Relaxed structures: Ti3Sb

In Ti3Sb, every Sb atom was replaced by Pt or Hg. Each began in the structure of Ti3Sb, and the atoms and the lattice relaxed within its symmetry.

Ti3Sb (Pm-3n), relaxed in RPBE (SIESTA):
{"group": "Pm-3n", "cell": {"a": 5.282}, "sites": [["Sb", "2a", 0, 0, 0], ["Ti", "6c", 0, 0.5, 0.25]]}

Ti3Hg (Pm-3n), relaxed in PBEsol (VASP):
{"group": "Pm-3n", "cell": {"a": 5.121}, "sites": [["Hg", "2a", 0, 0, 0], ["Ti", "6c", 0, 0.5, 0.25]]}

Ti3Hg (Pm-3n), relaxed in RPBE (SIESTA):
{"group": "Pm-3n", "cell": {"a": 5.255}, "sites": [["Hg", "2a", 0, 0, 0], ["Ti", "6c", 0, 0.5, 0.25]]}
